Relaxed structures: YO

Biaxial strain was applied to YO in the (110) plane. Positive strain is tensile. The atoms and the rest of the lattice relaxed, so that the only stress is the imposed one.

YO (F-43m), relaxed in PBEsol (GPAW):
{"group": "F-43m", "cell": {"a": 5.212}, "sites": [["O", "4c", 0.25, 0.25, 0.25], ["Y", "4a", 0, 0, 0]]}

YO (F-43m), -2% biaxial strain in the (110) plane, relaxed in PBEsol (GPAW):
{"group": "Imm2", "cell": {"a": 3.612, "b": 3.752, "c": 5.108}, "sites": [["O", "2a", 0, 0, 0.7546], ["Y", "2b", 0, 0.5, 0.9954]]}

YO (F-43m), -1% biaxial strain in the (110) plane, relaxed in PBEsol (GPAW):
{"group": "Imm2", "cell": {"a": 3.649, "b": 3.718, "c": 5.16}, "sites": [["O", "2a", 0, 0, 0.2479], ["Y", "2b", 0, 0.5, 0.0021]]}

YO (F-43m), +1% biaxial strain in the (110) plane, relaxed in PBEsol (GPAW):
{"group": "Imm2", "cell": {"a": 3.656, "b": 3.722, "c": 5.264}, "sites": [["O", "2b", 0, 0.5, 0.7517], ["Y", "2a", 0, 0, 0.9983]]}

YO (F-43m), +2% biaxial strain in the (110) plane, relaxed in PBEsol (GPAW):
{"group": "Imm2", "cell": {"a": 3.628, "b": 3.759, "c": 5.316}, "sites": [["O", "2b", 0, 0.5, 0.7533], ["Y", "2a", 0, 0, 0.9967]]}

YO (F-43m), +2% biaxial strain in the (110) plane, other dimensions held, relaxed in PBEsol (GPAW):
{"group": "Imm2", "cell": {"a": 3.686, "b": 3.759, "c": 5.316}, "sites": [["O", "2b", 0, 0.5, 0.7516], ["Y", "2a", 0, 0, 0.9984]]}
